Relaxed structures: BaSrIrMg

Biaxial strain was applied to BaSrIrMg in the (0001) plane. Positive strain is tensile. Indices refer to the conventional cell of the ordered crystal (R3m). The atoms and the rest of the lattice relaxed, so that the only stress is the imposed one.

BaSrIrMg (R3m), relaxed in r2SCAN (VASP):
{"group": "R3m", "cell": {"a": 4.549, "c": 25.091}, "sites": [["Ba", "3a", 0, 0, 0.0005], ["Ir", "3a", 0, 0, 0.7516], ["Mg", "3a", 0, 0, 0.4199], ["Sr", "3a", 0, 0, 0.1645]]}

BaSrIrMg (R3m), relaxed in PBEsol (VASP):
{"group": "R3m", "cell": {"a": 4.525, "c": 24.04}, "sites": [["Ba", "3a", 0, 0, 0.9992], ["Ir", "3a", 0, 0, 0.7514], ["Mg", "3a", 0, 0, 0.4198], ["Sr", "3a", 0, 0, 0.1661]]}

BaSrIrMg (R3m), -2.4% biaxial strain in the (0001) plane, relaxed in r2SCAN (VASP):
{"group": "R3m", "cell": {"a": 4.44, "c": 25.494}, "sites": [["Ba", "3a", 0, 0, 0.0001], ["Ir", "3a", 0, 0, 0.751], ["Mg", "3a", 0, 0, 0.4199], ["Sr", "3a", 0, 0, 0.1655]]}

BaSrIrMg (R3m), -2.4% biaxial strain in the (0001) plane, relaxed in PBEsol (VASP):
{"group": "R3m", "cell": {"a": 4.416, "c": 24.569}, "sites": [["Ba", "3a", 0, 0, 0.9991], ["Ir", "3a", 0, 0, 0.7509], ["Mg", "3a", 0, 0, 0.4198], ["Sr", "3a", 0, 0, 0.1666]]}

BaSrIrMg (R3m), -1.2% biaxial strain in the (0001) plane, relaxed in r2SCAN (VASP):
{"group": "R3m", "cell": {"a": 4.494, "c": 25.303}, "sites": [["Ba", "3a", 0, 0, 0.0004], ["Ir", "3a", 0, 0, 0.7513], ["Mg", "3a", 0, 0, 0.4199], ["Sr", "3a", 0, 0, 0.165]]}

BaSrIrMg (R3m), -1.2% biaxial strain in the (0001) plane, relaxed in PBEsol (VASP):
{"group": "R3m", "cell": {"a": 4.471, "c": 24.331}, "sites": [["Ba", "3a", 0, 0, 0.9993], ["Ir", "3a", 0, 0, 0.7512], ["Mg", "3a", 0, 0, 0.4198], ["Sr", "3a", 0, 0, 0.1663]]}

BaSrIrMg (R3m), +1.2% biaxial strain in the (0001) plane, relaxed in r2SCAN (VASP):
{"group": "R3m", "cell": {"a": 4.603, "c": 24.869}, "sites": [["Ba", "3a", 0, 0, 0.0006], ["Ir", "3a", 0, 0, 0.7518], ["Mg", "3a", 0, 0, 0.4199], ["Sr", "3a", 0, 0, 0.1642]]}

BaSrIrMg (R3m), +1.2% biaxial strain in the (0001) plane, relaxed in PBEsol (VASP):
{"group": "R3m", "cell": {"a": 4.579, "c": 23.825}, "sites": [["Ba", "3a", 0, 0, 0.0006], ["Ir", "3a", 0, 0, 0.2484], ["Mg", "3a", 0, 0, 0.5802], ["Sr", "3a", 0, 0, 0.8343]]}

BaSrIrMg (R3m), +2.4% biaxial strain in the (0001) plane, relaxed in r2SCAN (VASP):
{"group": "R3m", "cell": {"a": 4.658, "c": 24.624}, "sites": [["Ba", "3a", 0, 0, 0.0006], ["Ir", "3a", 0, 0, 0.7519], ["Mg", "3a", 0, 0, 0.4199], ["Sr", "3a", 0, 0, 0.164]]}

BaSrIrMg (R3m), +2.4% biaxial strain in the (0001) plane, relaxed in PBEsol (VASP):
{"group": "R3m", "cell": {"a": 4.633, "c": 23.496}, "sites": [["Ba", "3a", 0, 0, 0.0009], ["Ir", "3a", 0, 0, 0.2482], ["Mg", "3a", 0, 0, 0.5802], ["Sr", "3a", 0, 0, 0.8343]]}

BaSrIrMg (R3m), +2.4% biaxial strain in the (0001) plane, other dimensions held, relaxed in r2SCAN (VASP):
{"group": "R3m", "cell": {"a": 4.658, "c": 25.095}, "sites": [["Ba", "3a", 0, 0, 0.0019], ["Ir", "3a", 0, 0, 0.7519], ["Mg", "3a", 0, 0, 0.4199], ["Sr", "3a", 0, 0, 0.1629]]}

BaSrIrMg (R3m), +2.4% biaxial strain in the (0001) plane, other dimensions held, relaxed in PBEsol (VASP):
{"group": "R3m", "cell": {"a": 4.633, "c": 24.055}, "sites": [["Ba", "3a", 0, 0, 0.9993], ["Ir", "3a", 0, 0, 0.2483], ["Mg", "3a", 0, 0, 0.5802], ["Sr", "3a", 0, 0, 0.8357]]}
